Tetragonal Hf4Bi7Sb from first principles

This crystal was modelled from HfSb2 (P4/nmm) by replacing 87.5% of the Sb by Bi in an ordered pattern.

How was it computed?
We optimised the atoms and lattice with plane-wave r2SCAN in our DFT code, keeping the symmetry. For comparison we relaxed it with the hybrid HSE06 (our DFT code) and PBEsol (our DFT code).

Computing times, on virtual CPUs of a shared AMD EPYC server
Method | k-points | One run
r2SCAN (our DFT code) | 5×5×5 | 2.3 min on 1 CPU
r2SCAN (VASP) | 5×5×5 | not given
PBEsol (our DFT code) | 5×5×5 | 74 s on 1 CPU
OFR2 (VASP) | 5×5×5 | not given
r2SCAN+SOC (our DFT code) | 5×5×5 | 1.8 min on 4 CPUs
HSE06 (our DFT code) | 5×5×5 | 1.8 min on 12 CPUs
HSE12s+SOC (our DFT code) | 5×5×5 | 9 min on 16 CPUs
One run is the wall time to compute the 12-atom cell from scratch, at fixed geometry with those k-points, plus any analysis of its bands, orbitals and charges, which differs between methods.

HSE06 tends to make a metal's bands too wide and its moments too large, so a GGA is often nearer to measurement. The density of states is a broadened average over interpolated bands, and can be 20% or more from the value at the Fermi level itself.

What does the calculation predict?
Formation energy (eV/atom): r2SCAN gives −0.113, HSE06 gives −0.170, PBEsol gives −0.141
Volume per atom (Å³): r2SCAN gives 26.63, HSE06 gives 26.36, PBEsol gives 25.91
Density of states within 0.4 eV of E_F (states/eV per atom): r2SCAN gives 0.34, HSE06 gives 0.30, PBEsol gives 0.36

It has no band gap in r2SCAN, and the states at the Fermi level are mainly Hf d and Bi p. It has none in HSE06 or HSE12s+SOC either. With 7×7×7 k-points in place of 5×5×5, r2SCAN gives a density of states within 0.4 eV of E_F of 0.37 states/eV per atom.

What is known of its stability?
At 0 K, the machine-learned potential PET-MAD-S 1.6 finds no imaginary vibration in a supercell of 48 atoms.

Where are the atoms?
The crystal is tetragonal (I-42m). Its primitive cell in POSCAR format:
Hf4Bi7Sb
1.0
-4.2834 4.2834 0
-4.2834 -4.2834 0
4.2834 0 8.7089
Bi Sb Hf
7 1 4
Direct
0 0 0
0.5 0.5 0
0.5 0 0
0.0644 0.0581 0.6225
0.5581 0.5644 0.6225
0.4419 0.9419 0.3775
0.9356 0.4356 0.3775
0 0.5 0
0.8885 0.8766 0.2651
0.3766 0.3885 0.2651
0.6234 0.1234 0.7349
0.1115 0.6115 0.7349